Relaxed structures: HgPb3Se3Te

Hydrostatic pressure was applied to HgPb3Se3Te. The atoms and the lattice relaxed at each pressure.

HgPb3Se3Te (R3m), relaxed in r2SCAN (our DFT code):
{"group": "R3m", "cell": {"a": 10.24, "c": 8.551}, "sites": [["Hg", "3a", 0, 0, 0.021], ["Pb", "9b", 0.0161, 0.5081, 0.0545], ["Se", "9b", 0.0393, 0.5196, 0.7237], ["Te", "3a", 0, 0, 0.6443]]}

HgPb3Se3Te (R3m), relaxed in optPBE-vdW (VASP):
{"group": "R3m", "cell": {"a": 10.376, "c": 8.567}, "sites": [["Hg", "3a", 0, 0, 0.0274], ["Pb", "9b", 0.0142, 0.5071, 0.0576], ["Se", "9b", 0.0366, 0.5183, 0.7213], ["Te", "3a", 0, 0, 0.636]]}

HgPb3Se3Te (R3m), relaxed in B1WC (VASP):
{"group": "R3m", "cell": {"a": 10.135, "c": 8.088}, "sites": [["Hg", "3a", 0, 0, 0.0295], ["Pb", "9b", 0.0125, 0.5063, 0.0659], ["Se", "9b", 0.0388, 0.5194, 0.7167], ["Te", "3a", 0, 0, 0.6226]]}

HgPb3Se3Te (R3m), at 2 GPa, relaxed in r2SCAN (our DFT code):
{"group": "R3m", "cell": {"a": 10.716, "c": 6.634}, "sites": [["Hg", "3a", 0, 0, 0.1293], ["Pb", "9b", 0.1863, 0.3726, 0.4527], ["Se", "9b", 0.0577, 0.5289, 0.6549], ["Te", "3a", 0, 0, 0.5479]]}

HgPb3Se3Te (R3m), at 2 GPa, relaxed in PBEsol (our DFT code):
{"group": "R3m", "cell": {"a": 10.46, "c": 6.503}, "sites": [["Hg", "3a", 0, 0, 0.1165], ["Pb", "9b", 0.1772, 0.3544, 0.4508], ["Se", "9b", 0.0491, 0.5246, 0.6601], ["Te", "3a", 0, 0, 0.5507]]}

HgPb3Se3Te (R3m), at 2 GPa, relaxed in B1WC (VASP):
{"group": "R3m", "cell": {"a": 10.463, "c": 6.53}, "sites": [["Hg", "3a", 0, 0, 0.1238], ["Pb", "9b", 0.1802, 0.3604, 0.4502], ["Se", "9b", 0.0526, 0.5263, 0.6581], ["Te", "3a", 0, 0, 0.5514]]}

HgPb3Se3Te (R3m), at 4 GPa, relaxed in r2SCAN (our DFT code):
{"group": "R3m", "cell": {"a": 10.537, "c": 6.541}, "sites": [["Hg", "3a", 0, 0, 0.1246], ["Pb", "9b", 0.1813, 0.3626, 0.4513], ["Se", "9b", 0.053, 0.5265, 0.657], ["Te", "3a", 0, 0, 0.5503]]}

HgPb3Se3Te (R3m), at 4 GPa, relaxed in PBEsol (our DFT code):
{"group": "R3m", "cell": {"a": 10.375, "c": 6.385}, "sites": [["Hg", "3a", 0, 0, 0.1125], ["Pb", "9b", 0.1751, 0.3502, 0.4543], ["Se", "9b", 0.0463, 0.5232, 0.6574], ["Te", "3a", 0, 0, 0.5523]]}

HgPb3Se3Te (R3m), at 4 GPa, relaxed in B1WC (VASP):
{"group": "R3m", "cell": {"a": 10.351, "c": 6.442}, "sites": [["Hg", "3a", 0, 0, 0.12], ["Pb", "9b", 0.1769, 0.3537, 0.4514], ["Se", "9b", 0.0494, 0.5247, 0.6576], ["Te", "3a", 0, 0, 0.553]]}

HgPb3Se3Te (R3m), at 6 GPa, relaxed in r2SCAN (our DFT code):
{"group": "R3m", "cell": {"a": 10.418, "c": 6.458}, "sites": [["Hg", "3a", 0, 0, 0.1206], ["Pb", "9b", 0.1779, 0.3558, 0.4513], ["Se", "9b", 0.0497, 0.5249, 0.6577], ["Te", "3a", 0, 0, 0.5522]]}

HgPb3Se3Te (R3m), at 6 GPa, relaxed in PBEsol (our DFT code):
{"group": "R3m", "cell": {"a": 10.294, "c": 6.296}, "sites": [["Hg", "3a", 0, 0, 0.1091], ["Pb", "9b", 0.1737, 0.3473, 0.4571], ["Se", "9b", 0.0439, 0.5219, 0.6555], ["Te", "3a", 0, 0, 0.5533]]}

HgPb3Se3Te (R3m), at 6 GPa, relaxed in B1WC (VASP):
{"group": "R3m", "cell": {"a": 10.28, "c": 6.342}, "sites": [["Hg", "3a", 0, 0, 0.1165], ["Pb", "9b", 0.175, 0.35, 0.454], ["Se", "9b", 0.047, 0.5235, 0.6557], ["Te", "3a", 0, 0, 0.5544]]}

HgPb3Se3Te (R3m), at 8 GPa, relaxed in r2SCAN (our DFT code):
{"group": "R3m", "cell": {"a": 10.331, "c": 6.381}, "sites": [["Hg", "3a", 0, 0, 0.1169], ["Pb", "9b", 0.1758, 0.3515, 0.4529], ["Se", "9b", 0.0472, 0.5236, 0.657], ["Te", "3a", 0, 0, 0.5532]]}

HgPb3Se3Te (R3m), at 8 GPa, relaxed in PBEsol (our DFT code):
{"group": "R3m", "cell": {"a": 10.216, "c": 6.231}, "sites": [["Hg", "3a", 0, 0, 0.1073], ["Pb", "9b", 0.1729, 0.3458, 0.4586], ["Se", "9b", 0.0418, 0.5209, 0.6542], ["Te", "3a", 0, 0, 0.5543]]}

HgPb3Se3Te (R3m), at 8 GPa, relaxed in optPBE-vdW (VASP):
{"group": "R3m", "cell": {"a": 10.447, "c": 6.358}, "sites": [["Hg", "3a", 0, 0, 0.1106], ["Pb", "9b", 0.1733, 0.3467, 0.4581], ["Se", "9b", 0.0427, 0.5213, 0.6533], ["Te", "3a", 0, 0, 0.5553]]}

HgPb3Se3Te (R3m), at 8 GPa, relaxed in B1WC (VASP):
{"group": "R3m", "cell": {"a": 10.212, "c": 6.268}, "sites": [["Hg", "3a", 0, 0, 0.1141], ["Pb", "9b", 0.1738, 0.3476, 0.4559], ["Se", "9b", 0.0451, 0.5225, 0.6543], ["Te", "3a", 0, 0, 0.5554]]}
